Crystal record: Zn2LuSbO6 (C2/m)

Zn2LuSbO6 was derived from Ca2LuSbO6 (C2/m) by replacing Ca by Zn.

Structure relaxed by r2SCAN in the program VASP. Also run on that structure: the hybrid HSE06 (VASP). Relaxed separately: PBEsol (VASP).

Computing times, on virtual CPUs of a shared AMD EPYC server
Method | k-points | One run
r2SCAN (VASP) | 5×5×5 | not given
PBEsol (VASP) | 5×5×5 | not given
mBJ (VASP) | 5×5×5 | not given
TASK (GPAW) | 5×5×5 | 2.9 min on 4 CPUs
PBE0 (VASP) | 3×3×3 | not given
HSE06 (VASP) | 3×3×3 | not given
HSE06+BSE (VASP) | 5×5×5 | not given
One run is the wall time to compute the 10-atom cell from scratch, at fixed geometry with those k-points, plus any analysis of its bands, orbitals and charges, which differs between methods. The time of a method with +BSE in its name includes its semilocal bands and screening, but not the run whose gap it borrows.

A machine-learned potential finds that this structure, once disturbed, distorts and gains at least 70 meV per atom. Spin-orbit coupling is left out of the properties listed below, though the crystal holds Sb. Optical values are for the mean permittivity over polarisations, from direct transitions, broadened by 0.1 eV or more, and lack excitons, local fields and phonons. They have a k-mesh of their own (8×8×8), which can leave them a few per cent off. For HSE06 they come from the transitions of r2SCAN, all moved by the difference between the direct gaps, which can jump by a few tenths of an eV where that gap changes its k-point or its bands. The onset of absorption is not the band gap. In tests on known crystals, it was typically 23% too low in PBEsol and 8% too low in r2SCAN, but 9% too high with the hybrid HSE06. In tests on transparent crystals, the index at 589 nm was typically 11% too high in PBEsol and 6% too high in r2SCAN, and 3 or 4% off with the hybrid HSE06.

Band gap (eV): r2SCAN gives 2.37, HSE06 gives 3.54, PBEsol gives 1.66
Formation energy (eV/atom): r2SCAN gives −2.153, PBEsol gives −1.978
Volume per atom (Å³): r2SCAN gives 11.75, PBEsol gives 11.73
Onset of strong absorption (10 per μm), in eV: r2SCAN gives 4.46, HSE06 gives 5.21, PBEsol gives 3.81
Reflectance at 589 nm (%): r2SCAN gives 12.5, HSE06 gives 10.5, PBEsol gives 15.9
Refractive index at 589 nm: r2SCAN gives 2.09, HSE06 gives 1.96, PBEsol gives 2.32

In r2SCAN the gap is direct; the valence edge is mainly O p; the conduction edge is mainly O s and Zn s. Excitons were added by the Bethe-Salpeter equation (HSE06+BSE, in VASP), on r2SCAN bands moved rigidly to the gap of HSE06. The equation's k-mesh and limited bands can put its refractive index 5% off, or 10% near the absorption edge. HSE06's gap is often 1 to 3 eV too narrow in a wide-gap crystal, and about 1 eV in a thin film, which puts the excitons too low by as much, and an index up to 15% too high. In HSE06+BSE, the mean refractive index at 589 nm is 2.11.

At 0 K, the machine-learned potential MACE-MPA-0 finds it unstable, with imaginary vibration at the zone centre (down to 138i cm⁻¹).

data_Zn2LuSbO6
_symmetry_space_group_name_H-M 'C2/m'
_symmetry_Int_Tables_number 12
_cell_length_a 9.4
_cell_length_b 5.709
_cell_length_c 5.239
_cell_angle_alpha 90
_cell_angle_beta 123.29
_cell_angle_gamma 90
loop_
_atom_site_label
_atom_site_fract_x
_atom_site_fract_y
_atom_site_fract_z
O1 0.2687 0 0.4477
O2 0.4109 0.2389 0.179
Zn1 0.7468 0 0.1992
Sb1 0 0.5 0.5
Lu1 0 0 0